Computed properties of NiAgCu2Al6 (P3m1)

The starting structure is that of Cu2Al3 (P-3m1), with 1/4 of the Cu replaced by Ni and 1/4 of the Cu replaced by Ag in one ordered arrangement.

Method
Structure relaxed by r2SCAN in our DFT code. Relaxed separately: PBEsol (our DFT code), the machine-learned potential PET-OMat-S and LDA (GPAW).

Computing times, on virtual CPUs of a shared AMD EPYC server
Method | k-points | One run
r2SCAN (our DFT code) | 9×9×3 | 56 s on 1 CPU
PBEsol (our DFT code) | 9×9×3 | 36 s on 1 CPU
LDA (GPAW) | 9×9×3 | not given
r2SCAN+rVV10 (our DFT code) | 9×9×3 | 47 s on 1 CPU
HSE06 (our DFT code) | 9×9×3 | 87 s on 6 CPUs
HSE03+SOC (our DFT code) | 9×9×3 | 3.4 min on 16 CPUs
PET-OMat-S | n/a | under 1 s on 1 CPU
One run is the wall time to compute the 10-atom cell from scratch, at fixed geometry with those k-points, plus any analysis of its bands, orbitals and charges, which differs between methods.

The properties listed below are for a state with no moment on Ni. The density of states is a broadened average over interpolated bands, and can be 20% or more from the value at the Fermi level itself.

Structure
Trigonal, P3m1 (No. 156), with a = 4.151 Å, c = 10.037 Å
Al 1c (2/3, 1/3, 0.9599), 1a (0, 0, 0.1824), 1b (1/3, 2/3, 0.3337), 1c (2/3, 1/3, 0.5059), 1a (0, 0, 0.6837), 1b (1/3, 2/3, 0.8221)
Ni 1a (0, 0, 0.9224)
Cu 1a (0, 0, 0.4290), 1b (1/3, 2/3, 0.5798)
Ag 1b (1/3, 2/3, 0.0810)

Stability
At 0 K, PBEsol finds no imaginary vibration at the zone centre.

Properties
Property | r2SCAN | PBEsol | PET-OMat-S | LDA
Formation energy (eV/atom) | −0.252 | −0.250 | −0.246 | −0.277
Volume per atom (Å³) | 14.98 | 14.90 | 15.27 | 14.49
Bulk modulus (GPa) | 119 | 117 | 105 | n/a
Density of states at E_F (states/eV per atom) | 0.26 | 0.29 | n/a | 0.28
Shear modulus (GPa) | 66 | 59 | 52 | n/a
Debye temperature from elasticity (K) | 486 | 459 | 433 | n/a
Highest phonon at Γ (cm⁻¹) | n/a | 369 | 353 | n/a

It has no band gap in r2SCAN. It has none in HSE06 or HSE03+SOC either. The force field EAM disagrees on the volume per atom, giving 16.56 Å³. TM in the program VASP has no result, as its relaxation didn't settle in 14 steps.